Relaxed structures: Ti3AlN

Biaxial strain was applied to Ti3AlN in the (111) plane. Positive strain is tensile. The atoms and the rest of the lattice relaxed, so that the only stress is the imposed one.

Ti3AlN (Pm-3m), unstable to distortion according to a learned potential, relaxed in SCAN+rVV10 (VASP):
{"group": "Pm-3m", "cell": {"a": 4.111}, "sites": [["Al", "1a", 0, 0, 0], ["N", "1b", 0.5, 0.5, 0.5], ["Ti", "3c", 0, 0.5, 0.5]]}

Ti3AlN (Pm-3m), -3% biaxial strain in the (111) plane, relaxed in r2SCAN (VASP):
{"group": "R-3m", "cell": {"a": 5.647, "c": 7.398}, "sites": [["Al", "3a", 0, 0, 0], ["N", "3b", 0, 0, 0.5], ["Ti", "9e", 0, 0.5, 0]]}

Ti3AlN (Pm-3m), -3% biaxial strain in the (111) plane, relaxed in PBEsol (VASP):
{"group": "R-3m", "cell": {"a": 5.607, "c": 7.328}, "sites": [["Al", "3a", 0, 0, 0], ["N", "3b", 0, 0, 0.5], ["Ti", "9e", 0, 0.5, 0]]}

Ti3AlN (Pm-3m), -3% biaxial strain in the (111) plane, relaxed in SCAN+rVV10 (VASP):
{"group": "R-3m", "cell": {"a": 5.64, "c": 7.364}, "sites": [["Al", "3a", 0, 0, 0], ["N", "3b", 0, 0, 0.5], ["Ti", "9e", 0, 0.5, 0]]}

Ti3AlN (Pm-3m), -1.5% biaxial strain in the (111) plane, relaxed in r2SCAN (VASP):
{"group": "R-3m", "cell": {"a": 5.735, "c": 7.274}, "sites": [["Al", "3a", 0, 0, 0], ["N", "3b", 0, 0, 0.5], ["Ti", "9e", 0, 0.5, 0]]}

Ti3AlN (Pm-3m), -1.5% biaxial strain in the (111) plane, relaxed in PBEsol (VASP):
{"group": "R-3m", "cell": {"a": 5.694, "c": 7.207}, "sites": [["Al", "3a", 0, 0, 0], ["N", "3b", 0, 0, 0.5], ["Ti", "9e", 0, 0.5, 0]]}

Ti3AlN (Pm-3m), -1.5% biaxial strain in the (111) plane, relaxed in SCAN+rVV10 (VASP):
{"group": "R-3m", "cell": {"a": 5.727, "c": 7.251}, "sites": [["Al", "3a", 0, 0, 0], ["N", "3b", 0, 0, 0.5], ["Ti", "9e", 0, 0.5, 0]]}

Ti3AlN (Pm-3m), +1.5% biaxial strain in the (111) plane, relaxed in r2SCAN (VASP):
{"group": "R-3m", "cell": {"a": 5.909, "c": 7.004}, "sites": [["Al", "3a", 0, 0, 0], ["N", "3b", 0, 0, 0.5], ["Ti", "9e", 0, 0.5, 0]]}

Ti3AlN (Pm-3m), +1.5% biaxial strain in the (111) plane, relaxed in PBEsol (VASP):
{"group": "R-3m", "cell": {"a": 5.867, "c": 6.963}, "sites": [["Al", "3a", 0, 0, 0], ["N", "3b", 0, 0, 0.5], ["Ti", "9e", 0, 0.5, 0]]}

Ti3AlN (Pm-3m), +1.5% biaxial strain in the (111) plane, relaxed in SCAN+rVV10 (VASP):
{"group": "R-3m", "cell": {"a": 5.901, "c": 6.995}, "sites": [["Al", "3a", 0, 0, 0], ["N", "3b", 0, 0, 0.5], ["Ti", "9e", 0, 0.5, 0]]}

Ti3AlN (Pm-3m), +3% biaxial strain in the (111) plane, relaxed in r2SCAN (VASP):
{"group": "R-3m", "cell": {"a": 5.996, "c": 6.919}, "sites": [["Al", "3a", 0, 0, 0], ["N", "3b", 0, 0, 0.5], ["Ti", "9e", 0, 0.5, 0]]}

Ti3AlN (Pm-3m), +3% biaxial strain in the (111) plane, relaxed in PBEsol (VASP):
{"group": "R-3m", "cell": {"a": 5.954, "c": 6.873}, "sites": [["Al", "3a", 0, 0, 0], ["N", "3b", 0, 0, 0.5], ["Ti", "9e", 0, 0.5, 0]]}

Ti3AlN (Pm-3m), +3% biaxial strain in the (111) plane, relaxed in SCAN+rVV10 (VASP):
{"group": "R-3m", "cell": {"a": 5.988, "c": 6.907}, "sites": [["Al", "3a", 0, 0, 0], ["N", "3b", 0, 0, 0.5], ["Ti", "9e", 0, 0.5, 0]]}

Ti3AlN (Pm-3m), +3% biaxial strain in the (111) plane, other dimensions held, relaxed in r2SCAN (VASP):
{"group": "R-3m", "cell": {"a": 5.996, "c": 7.13}, "sites": [["Al", "3a", 0, 0, 0], ["N", "3b", 0, 0, 0.5], ["Ti", "9e", 0, 0.5, 0]]}

Ti3AlN (Pm-3m), +3% biaxial strain in the (111) plane, other dimensions held, relaxed in PBEsol (VASP):
{"group": "R-3m", "cell": {"a": 5.954, "c": 7.079}, "sites": [["Al", "3a", 0, 0, 0], ["N", "3b", 0, 0, 0.5], ["Ti", "9e", 0, 0.5, 0]]}

Ti3AlN (Pm-3m), +3% biaxial strain in the (111) plane, other dimensions held, relaxed in SCAN+rVV10 (VASP):
{"group": "R-3m", "cell": {"a": 5.988, "c": 7.121}, "sites": [["Al", "3a", 0, 0, 0], ["N", "3b", 0, 0, 0.5], ["Ti", "9e", 0, 0.5, 0]]}
